Relaxed structures: LiAg2BN2

In LiAg2BN2, every Li atom was replaced by Na, K or Cu. Each began in the structure of LiAg2BN2, and the atoms and the lattice relaxed within its symmetry.

KAg2BN2 (I4/mmm), unstable to distortion according to a learned potential, relaxed in PBEsol (VASP):
{"group": "I4/mmm", "cell": {"a": 4.112, "c": 10.369}, "sites": [["Ag", "4d", 0, 0.5, 0.25], ["B", "2a", 0, 0, 0], ["K", "2b", 0, 0, 0.5], ["N", "4e", 0, 0, 0.1298]]}
